Relaxed structures: Ni4AuS8

In Ni4AuS8, one Au atom in 4 was replaced by Fe or In. All runs used one cell of 52 atoms, in which the atoms and the lattice relaxed.

Ni4AuS8 (F-43m), relaxed in r2SCAN:
{"group": "F-43m", "cell": {"a": 9.637}, "sites": [["Au", "4a", 0, 0, 0], ["Ni", "16e", 0.1219, 0.1219, 0.3781], ["S", "16e", 0.1119, 0.1119, 0.6119], ["S", "16e", 0.142, 0.142, 0.142]]}

Ni4AuS8 (F-43m), relaxed in PBEsol:
{"group": "F-43m", "cell": {"a": 9.553}, "sites": [["Au", "4a", 0, 0, 0], ["Ni", "16e", 0.122, 0.122, 0.378], ["S", "16e", 0.1117, 0.1117, 0.6117], ["S", "16e", 0.1425, 0.1425, 0.1425]]}

Ni4AuS8 (F-43m), relaxed in r2SCAN+rVV10:
{"group": "F-43m", "cell": {"a": 9.588}, "sites": [["Au", "4a", 0, 0, 0], ["Ni", "16e", 0.1219, 0.1219, 0.3781], ["S", "16e", 0.113, 0.113, 0.613], ["S", "16e", 0.1419, 0.1419, 0.1419]]}

Ni4AuS8 (F-43m), relaxed in HSE06:
{"group": "F-43m", "cell": {"a": 9.619}, "sites": [["Au", "4a", 0, 0, 0], ["Ni", "16e", 0.1218, 0.1218, 0.3782], ["S", "16e", 0.1109, 0.1109, 0.6109], ["S", "16e", 0.1425, 0.1425, 0.1425]]}

Ni4AuS8 (F-43m), relaxed in HISS:
{"group": "F-43m", "cell": {"a": 9.562}, "sites": [["Au", "4a", 0, 0, 0], ["Ni", "16e", 0.1218, 0.1218, 0.3782], ["S", "16e", 0.111, 0.111, 0.611], ["S", "16e", 0.1425, 0.1425, 0.1425]]}

Fe substituting for Au in Ni4AuS8 (F-43m), 1 in 4, relaxed in r2SCAN:
{"group": "P-43m", "cell": {"a": 9.569}, "sites": [["Au", "3c", 0, 0.5, 0.5], ["Fe", "1a", 0, 0, 0], ["Ni", "4e", 0.3766, 0.3766, 0.3766], ["Ni", "12i", 0.1189, 0.1189, 0.3745], ["S", "4e", 0.1257, 0.1257, 0.1257], ["S", "4e", 0.3879, 0.3879, 0.6121], ["S", "12i", 0.1134, 0.1134, 0.6125], ["S", "12i", 0.1387, 0.3538, 0.3538]]}

Fe substituting for Au in Ni4AuS8 (F-43m), 1 in 4, relaxed in PBEsol:
{"group": "P-43m", "cell": {"a": 9.477}, "sites": [["Au", "3c", 0, 0.5, 0.5], ["Fe", "1a", 0, 0, 0], ["Ni", "4e", 0.3768, 0.3768, 0.3768], ["Ni", "12i", 0.1188, 0.1188, 0.3741], ["S", "4e", 0.1262, 0.1262, 0.1262], ["S", "4e", 0.3879, 0.3879, 0.6121], ["S", "12i", 0.1139, 0.1139, 0.6125], ["S", "12i", 0.1393, 0.3534, 0.3534]]}

Fe substituting for Au in Ni4AuS8 (F-43m), 1 in 4, relaxed in r2SCAN+rVV10:
{"group": "P-43m", "cell": {"a": 9.52}, "sites": [["Au", "3c", 0, 0.5, 0.5], ["Fe", "1a", 0, 0, 0], ["Ni", "4e", 0.3766, 0.3766, 0.3766], ["Ni", "12i", 0.1188, 0.1188, 0.3744], ["S", "4e", 0.1258, 0.1258, 0.1258], ["S", "4e", 0.3869, 0.3869, 0.6131], ["S", "12i", 0.1146, 0.1146, 0.6135], ["S", "12i", 0.1387, 0.3539, 0.3539]]}

Fe substituting for Au in Ni4AuS8 (F-43m), 1 in 4, relaxed in HSE06:
{"group": "P-43m", "cell": {"a": 9.548}, "sites": [["Au", "3c", 0, 0.5, 0.5], ["Fe", "1a", 0, 0, 0], ["Ni", "4e", 0.3759, 0.3759, 0.3759], ["Ni", "12i", 0.119, 0.119, 0.374], ["S", "4e", 0.1256, 0.1256, 0.1256], ["S", "4e", 0.3892, 0.3892, 0.6108], ["S", "12i", 0.1121, 0.1121, 0.6121], ["S", "12i", 0.139, 0.353, 0.353]]}

Fe substituting for Au in Ni4AuS8 (F-43m), 1 in 4, relaxed in HISS:
{"group": "P-43m", "cell": {"a": 9.496}, "sites": [["Au", "3c", 0, 0.5, 0.5], ["Fe", "1a", 0, 0, 0], ["Ni", "4e", 0.3756, 0.3756, 0.3756], ["Ni", "12i", 0.1192, 0.1192, 0.3741], ["S", "4e", 0.1257, 0.1257, 0.1257], ["S", "4e", 0.3893, 0.3893, 0.6107], ["S", "12i", 0.1119, 0.1119, 0.6125], ["S", "12i", 0.1391, 0.3531, 0.3531]]}

In substituting for Au in Ni4AuS8 (F-43m), 1 in 4, relaxed in r2SCAN:
{"group": "P-43m", "cell": {"a": 9.676}, "sites": [["Au", "3c", 0, 0.5, 0.5], ["In", "1a", 0, 0, 0], ["Ni", "4e", 0.3784, 0.3784, 0.3784], ["Ni", "12i", 0.1214, 0.1214, 0.3801], ["S", "4e", 0.1444, 0.1444, 0.1444], ["S", "4e", 0.3888, 0.3888, 0.6112], ["S", "12i", 0.1119, 0.1119, 0.6114], ["S", "12i", 0.1423, 0.3589, 0.3589]]}

In substituting for Au in Ni4AuS8 (F-43m), 1 in 4, relaxed in PBEsol:
{"group": "P-43m", "cell": {"a": 9.593}, "sites": [["Au", "3c", 0, 0.5, 0.5], ["In", "1a", 0, 0, 0], ["Ni", "4e", 0.3783, 0.3783, 0.3783], ["Ni", "12i", 0.1217, 0.1217, 0.3799], ["S", "4e", 0.1458, 0.1458, 0.1458], ["S", "4e", 0.3891, 0.3891, 0.6109], ["S", "12i", 0.1114, 0.1114, 0.6113], ["S", "12i", 0.1429, 0.3586, 0.3586]]}

In substituting for Au in Ni4AuS8 (F-43m), 1 in 4, relaxed in r2SCAN+rVV10:
{"group": "P-43m", "cell": {"a": 9.625}, "sites": [["Au", "3c", 0, 0.5, 0.5], ["In", "1a", 0, 0, 0], ["Ni", "4e", 0.3784, 0.3784, 0.3784], ["Ni", "12i", 0.1214, 0.1214, 0.3801], ["S", "4e", 0.1444, 0.1444, 0.1444], ["S", "4e", 0.3878, 0.3878, 0.6122], ["S", "12i", 0.113, 0.113, 0.6125], ["S", "12i", 0.1422, 0.3591, 0.3591]]}

In substituting for Au in Ni4AuS8 (F-43m), 1 in 4, relaxed in HSE06:
{"group": "P-43m", "cell": {"a": 9.659}, "sites": [["Au", "3c", 0, 0.5, 0.5], ["In", "1a", 0, 0, 0], ["Ni", "4e", 0.3779, 0.3779, 0.3779], ["Ni", "12i", 0.121, 0.121, 0.3806], ["S", "4e", 0.1444, 0.1444, 0.1444], ["S", "4e", 0.3903, 0.3903, 0.6097], ["S", "12i", 0.1107, 0.1107, 0.6113], ["S", "12i", 0.1421, 0.3578, 0.3578]]}

In substituting for Au in Ni4AuS8 (F-43m), 1 in 4, relaxed in HISS:
{"group": "P-43m", "cell": {"a": 9.603}, "sites": [["Au", "3c", 0, 0.5, 0.5], ["In", "1a", 0, 0, 0], ["Ni", "4e", 0.3777, 0.3777, 0.3777], ["Ni", "12i", 0.1209, 0.1209, 0.3805], ["S", "4e", 0.1438, 0.1438, 0.1438], ["S", "4e", 0.3903, 0.3903, 0.6097], ["S", "12i", 0.1106, 0.1106, 0.6115], ["S", "12i", 0.1419, 0.3575, 0.3575]]}
